Monoclinic Al2AsSb from first principles

The starting structure is that of AlAs (F-43m), with 1/2 of the As replaced by Sb in one ordered arrangement.

Method
VASP relaxed the cell in r2SCAN, with PBE PAW potentials (Al, As, Sb), a 450 eV cutoff, Gaussian smearing of 0.02 eV. A copy was also relaxed with PBEsol (VASP) and the machine-learned potential MACE-MPA-0.

Computing times, on virtual CPUs of a shared Intel Xeon server
Method | k-points | One run
r2SCAN (VASP) | 4×6×3 | not given
r2SCAN (GPAW) | 4×6×3 | 15 min on 8 CPUs
PBEsol (VASP) | 4×6×3 | not given
rSCAN (VASP) | 4×6×3 | not given
MS-B86bl (VASP) | 4×6×3 | not given
DD-RSH-CAM (VASP) | 2×3×2 | not given
HSE06 (VASP) | 2×3×2 | not given
MACE-MPA-0 | n/a | under 1 s on 1 CPU
One run is the wall time to compute the 12-atom cell from scratch, at fixed geometry with those k-points, plus any analysis of its bands, orbitals and charges, which differs between methods. One run of DD-RSH-CAM (VASP) leaves out the run for its permittivity. Semilocal runs correct the energies, forces and stresses of HSE06 (VASP) for a coarse k-mesh, and a single run's time leaves them out.

The hardness isn't simulated, but is estimated as 0.151 times the shear modulus, by Teter's empirical rule. In tests on known covalent crystals, that was typically within 20% of the measured hardness, and at times 50% off. It leaves out the hardening of real samples by alloying, dopants and other defects.

Structure
The crystal is monoclinic (Pm). Its primitive cell in extended XYZ format, in Å:
12
Lattice="7.2604 0 0.0025 0 -4.1953 0 -0.0035 0 -10.2812" pbc="T T T"
Al 7.15 0 -10.179
Al 3.726 -2.098 -10.236
Al 4.842 0 -3.25
Al 6.032 -2.098 -6.956
Al 1.21 -2.098 -3.441
Al 2.435 0 -7.039
As 4.834 0 -0.767
As 7.238 0 -7.707
As 3.65 -2.098 -7.776
Sb 1.212 -2.098 -0.8
Sb 6.013 -2.098 -4.291
Sb 2.458 0 -4.369

Stability
At 0 K, PBEsol finds no imaginary vibration at the zone centre.

Properties
Method | Formation energy (eV/atom) | Bulk modulus (GPa) | Vickers hardness estimate (GPa) | Shear modulus (GPa)
r2SCAN | −0.403 | n/a | n/a | n/a
PBEsol | −0.238 | 61 | 5.0 | 33
MACE-MPA-0 | −0.292 | 61 | 4.1 | 27